Relaxed structures: Ti3Co5Al2

Films of Ti3Co5Al2 with (110) faces were cut to different thicknesses. Each has the bulk's composition, and bare surfaces. The in-plane lattice was held at the bulk's, and all atoms relaxed.

The (110) surface of Ti3Co5Al2 (P4/mmm), 4.1 Å film, spin-polarized, relaxed in r2SCAN (doubtful):
20
Lattice="14.589 0 0 0 4.1505 0 0 0 15.0592" pbc="T T F"
Al 4.377 2.075 6.333
Al 10.212 2.075 6.333
Ti 1.535 2.075 6.444
Ti 7.294 2.075 6.375
Ti 13.054 2.075 6.444
Co 0 0 6.718
Co 2.951 0 6.703
Co 11.638 0 6.703
Co 5.864 0 6.751
Co 8.725 0 6.751
Co 0 2.075 8.341
Co 5.864 2.075 8.308
Co 8.725 2.075 8.308
Co 2.951 2.075 8.357
Co 11.638 2.075 8.357
Ti 1.535 0 8.615
Ti 13.054 0 8.615
Al 4.377 0 8.727
Ti 7.294 0 8.684
Al 10.212 0 8.727

The (110) surface of Ti3Co5Al2 (P4/mmm), 4.1 Å film, spin-polarized, relaxed in PBEsol:
20
Lattice="14.3747 0 0 0 4.1184 0 0 0 15.0592" pbc="T T F"
Al 4.344 2.059 6.35
Al 10.031 2.059 6.35
Ti 7.187 2.059 6.436
Ti 1.529 2.059 6.456
Ti 12.846 2.059 6.456
Co 0 0 6.746
Co 2.904 0 6.717
Co 5.777 0 6.72
Co 8.597 0 6.72
Co 11.471 0 6.717
Co 0 2.059 8.313
Co 2.904 2.059 8.343
Co 5.777 2.059 8.34
Co 8.597 2.059 8.34
Co 11.471 2.059 8.343
Ti 1.529 0 8.603
Ti 7.187 0 8.623
Ti 12.846 0 8.603
Al 4.344 0 8.71
Al 10.031 0 8.71

The (110) surface of Ti3Co5Al2 (P4/mmm), 6.2 Å film, spin-polarized, relaxed in r2SCAN (doubtful):
30
Lattice="14.589 0 0 0 4.1505 0 0 0 17.1184" pbc="T T F"
Ti 1.539 2.075 6.411
Ti 7.294 2.075 6.427
Ti 13.05 2.075 6.411
Al 4.4 2.075 6.479
Al 10.189 2.075 6.479
Co 0 0 6.626
Co 2.982 0 6.643
Co 5.815 0 6.616
Co 8.774 0 6.616
Co 11.607 0 6.643
Ti 1.512 0 8.559
Al 4.411 0 8.559
Ti 7.294 0 8.559
Al 10.178 0 8.559
Ti 13.077 0 8.559
Co 0 2.075 8.559
Co 2.904 2.075 8.559
Co 5.904 2.075 8.559
Co 8.685 2.075 8.559
Co 11.685 2.075 8.559
Co 0 0 10.493
Co 2.982 0 10.475
Co 5.815 0 10.502
Co 8.774 0 10.502
Co 11.607 0 10.475
Al 4.4 2.075 10.639
Al 10.189 2.075 10.639
Ti 1.539 2.075 10.707
Ti 7.294 2.075 10.691
Ti 13.05 2.075 10.707

The (110) surface of Ti3Co5Al2 (P4/mmm), 6.2 Å film, spin-polarized, relaxed in PBEsol:
30
Lattice="14.3747 0 0 0 4.1184 0 0 0 17.1184" pbc="T T F"
Ti 1.507 2.059 6.413
Al 4.339 2.059 6.426
Ti 7.187 2.059 6.418
Al 10.036 2.059 6.426
Ti 12.868 2.059 6.413
Co 0 0 6.679
Co 2.91 0 6.673
Co 5.741 0 6.667
Co 8.634 0 6.667
Co 11.465 0 6.673
Ti 1.479 0 8.559
Al 4.334 0 8.559
Ti 7.187 0 8.559
Al 10.041 0 8.559
Ti 12.896 0 8.559
Co 0 2.059 8.559
Co 2.815 2.059 8.559
Co 5.805 2.059 8.559
Co 8.569 2.059 8.559
Co 11.56 2.059 8.559
Co 0 0 10.439
Co 2.91 0 10.445
Co 11.465 0 10.445
Co 5.741 0 10.452
Co 8.634 0 10.452
Ti 1.507 2.059 10.706
Al 4.339 2.059 10.692
Ti 7.187 2.059 10.701
Al 10.036 2.059 10.692
Ti 12.868 2.059 10.706

The (110) surface of Ti3Co5Al2 (P4/mmm), 8.2 Å film, spin-polarized, relaxed in r2SCAN (doubtful):
40
Lattice="14.589 0 0 0 4.1505 0 0 0 19.1776" pbc="T T F"
Ti 1.559 2.075 6.396
Ti 7.294 2.075 6.407
Ti 13.03 2.075 6.396
Al 4.402 2.075 6.459
Al 10.187 2.075 6.459
Co 0 0 6.609
Co 5.804 0 6.646
Co 8.785 0 6.646
Co 2.993 0 6.677
Co 11.596 0 6.677
Ti 1.524 0 8.521
Ti 7.294 0 8.52
Ti 13.065 0 8.521
Co 0 2.075 8.481
Co 2.934 2.075 8.537
Co 5.882 2.075 8.526
Co 8.707 2.075 8.526
Co 11.655 2.075 8.537
Al 4.415 0 8.625
Al 10.174 0 8.625
Co 2.934 0 10.64
Co 11.655 0 10.64
Al 4.415 2.075 10.553
Al 10.174 2.075 10.553
Co 0 0 10.696
Co 5.882 0 10.652
Co 8.707 0 10.652
Ti 1.524 2.075 10.657
Ti 7.294 2.075 10.657
Ti 13.065 2.075 10.657
Co 2.993 2.075 12.5
Co 5.804 2.075 12.531
Co 8.785 2.075 12.531
Co 11.596 2.075 12.5
Co 0 2.075 12.568
Al 4.402 0 12.718
Al 10.187 0 12.718
Ti 1.559 0 12.781
Ti 7.294 0 12.771
Ti 13.03 0 12.781
